Relaxed structures: Fe8Co2Si

Films of Fe8Co2Si with (100) faces were cut to different thicknesses. Each has the bulk's composition, and bare surfaces. Indices refer to the conventional cell of the ordered crystal (C2/m). The in-plane lattice was held at the bulk's, and all atoms relaxed.

The (100) surface of Fe8Co2Si (C2/m), 6.9 Å film, spin-polarized, relaxed in PBEsol:
11
Lattice="2.8118 0 0 0 6.1911 0 0 0 19.2196" pbc="T T F"
Co 0 4.795 6.634
Fe 1.406 0.507 7.061
Fe 0 2.447 7.669
Fe 1.406 4.286 8.413
Fe 0 0.037 8.932
Si 1.406 1.874 9.61
Fe 0 3.711 10.288
Fe 1.406 5.654 10.807
Fe 0 1.301 11.55
Fe 1.406 3.241 12.159
Co 0 5.144 12.585

The (100) surface of Fe8Co2Si (C2/m), 13.7 Å film, spin-polarized, relaxed in PBEsol:
22
Lattice="2.8118 0 0 0 6.1911 0 0 0 26.0744" pbc="T T F"
Co 0 4.811 6.631
Fe 1.406 0.518 7.096
Fe 0 2.46 7.64
Fe 1.406 4.297 8.407
Fe 0 0.022 8.969
Si 1.406 1.885 9.586
Fe 0 3.711 10.26
Fe 1.406 5.596 10.846
Fe 0 1.261 11.479
Fe 1.406 3.113 12.098
Co 0 4.974 12.727
Co 1.406 0.648 13.347
Fe 0 2.509 13.977
Fe 1.406 4.361 14.595
Fe 0 0.026 15.229
Fe 1.406 1.911 15.815
Si 0 3.737 16.489
Fe 1.406 5.6 17.105
Fe 0 1.325 17.667
Fe 1.406 3.162 18.434
Fe 0 5.104 18.978
Co 1.406 0.811 19.444

The (100) surface of Fe8Co2Si (C2/m), 20.6 Å film, spin-polarized, relaxed in PBEsol:
33
Lattice="2.8118 0 0 0 6.1911 0 0 0 32.9293" pbc="T T F"
Co 0 4.814 6.634
Fe 1.406 0.522 7.095
Fe 0 2.466 7.641
Fe 1.406 4.3 8.411
Fe 0 0.027 8.967
Si 1.406 1.889 9.587
Fe 0 3.714 10.263
Fe 1.406 5.603 10.844
Fe 0 1.268 11.48
Fe 1.406 3.118 12.103
Co 0 4.982 12.722
Co 1.406 0.655 13.349
Fe 0 2.513 13.987
Fe 1.406 4.369 14.579
Fe 0 0.03 15.228
Fe 1.406 1.898 15.838
Si 0 3.748 16.465
Fe 1.406 5.598 17.091
Fe 0 1.275 17.701
Fe 1.406 3.127 18.35
Fe 0 4.983 18.942
Co 1.406 0.65 19.581
Co 0 2.514 20.207
Fe 1.406 4.378 20.827
Fe 0 0.037 21.449
Fe 1.406 1.893 22.085
Fe 0 3.782 22.666
Si 1.406 5.607 23.343
Fe 0 1.278 23.962
Fe 1.406 3.196 24.518
Fe 0 5.03 25.288
Fe 1.406 0.783 25.835
Co 0 2.682 26.295
